Relaxed structures: MgRuN2

Films of MgRuN2 with (11-20) faces were cut to different thicknesses. Each has the bulk's composition, and bare surfaces. Indices refer to the conventional cell of the ordered crystal (R3m). On the cubic axes of the simpler crystal in which Mg and Ru aren't told apart, (11-20) is of the type {110}. The in-plane lattice was held at the bulk's, and all atoms relaxed.

The (11-20) surface of MgRuN2 (R3m), 4.9 Å film, relaxed in PBE (VASP):
12
Lattice="5.7058 0 0 -1.8744 5.3452 0 0 0 16.2704" pbc="T T F"
N 2.996 2.084 6.327
Mg 2.818 0.089 6.533
N -0.915 4.581 6.548
Ru 4.554 2.737 6.876
N 0.023 1.8 8.135
Mg 1.955 2.717 8.135
N 2.01 4.787 8.135
Ru 3.905 5.121 8.135
Ru 4.554 2.737 9.395
Mg 2.818 0.089 9.737
N -0.915 4.581 9.722
N 2.996 2.084 9.944

The (11-20) surface of MgRuN2 (R3m), 6.5 Å film, relaxed in PBE (VASP):
16
Lattice="5.7058 0 0 -1.8744 5.3452 0 0 0 17.9056" pbc="T T F"
N 3.125 2.116 6.33
Mg 2.809 0.122 6.445
N -0.929 4.696 6.535
Ru 4.544 2.863 7.038
N 1.931 4.717 8.009
Mg 1.962 2.657 8.115
Ru 3.795 5.069 8.123
N 0.004 1.815 8.158
N -0.934 4.487 9.747
Ru 4.732 2.396 9.783
Mg 1.025 5.33 9.791
N 2.868 2.044 9.896
Ru 5.482 0.19 10.867
N 0.009 2.023 11.371
Mg 1.872 2.794 11.46
N 2.188 4.789 11.576

The (11-20) surface of MgRuN2 (R3m), 8.2 Å film, relaxed in PBE (VASP):
20
Lattice="5.7058 0 0 -1.8744 5.3452 0 0 0 19.5408" pbc="T T F"
N 3.132 2.132 6.338
Mg 2.833 0.148 6.458
N -0.881 4.649 6.582
Ru 4.573 2.822 7.098
Mg 1.925 2.69 8.043
N 1.965 4.752 8.01
Ru 3.825 5.115 8.1
N -0.015 1.812 8.282
N 2.815 2.009 9.77
Ru 4.589 2.627 9.77
N -0.987 4.606 9.77
Mg 1.038 5.325 9.77
N -0.015 1.812 11.259
Ru 3.825 5.115 11.441
Mg 1.925 2.69 11.497
N 1.965 4.752 11.531
Ru 4.573 2.822 12.443
N -0.881 4.649 12.959
Mg 2.833 0.148 13.083
N 3.132 2.132 13.202

The (11-20) surface of MgRuN2 (R3m), 9.8 Å film, relaxed in PBE (VASP):
24
Lattice="5.7058 0 0 -1.8744 5.3452 0 0 0 21.1759" pbc="T T F"
N 3.146 2.143 6.31
Mg 2.847 0.155 6.436
N -0.873 4.678 6.615
Ru 4.598 2.837 7.045
Mg 1.95 2.692 8.029
N 1.975 4.755 7.987
Ru 3.831 5.1 8.153
N 0 1.811 8.269
Ru 4.602 2.652 9.656
Mg 0.997 5.307 9.723
N 2.875 1.997 9.76
N -1.024 4.628 9.859
N -0.087 1.955 11.317
N 1.938 4.669 11.416
Mg 1.935 2.634 11.453
Ru 3.664 5.324 11.52
N -0.937 4.484 12.907
Ru 4.768 2.427 13.023
Mg 2.887 0.019 13.147
N 2.912 2.082 13.189
Ru 5.536 0.164 14.131
N 0.065 2.005 14.561
Mg 1.91 2.828 14.74
N 2.209 4.816 14.866
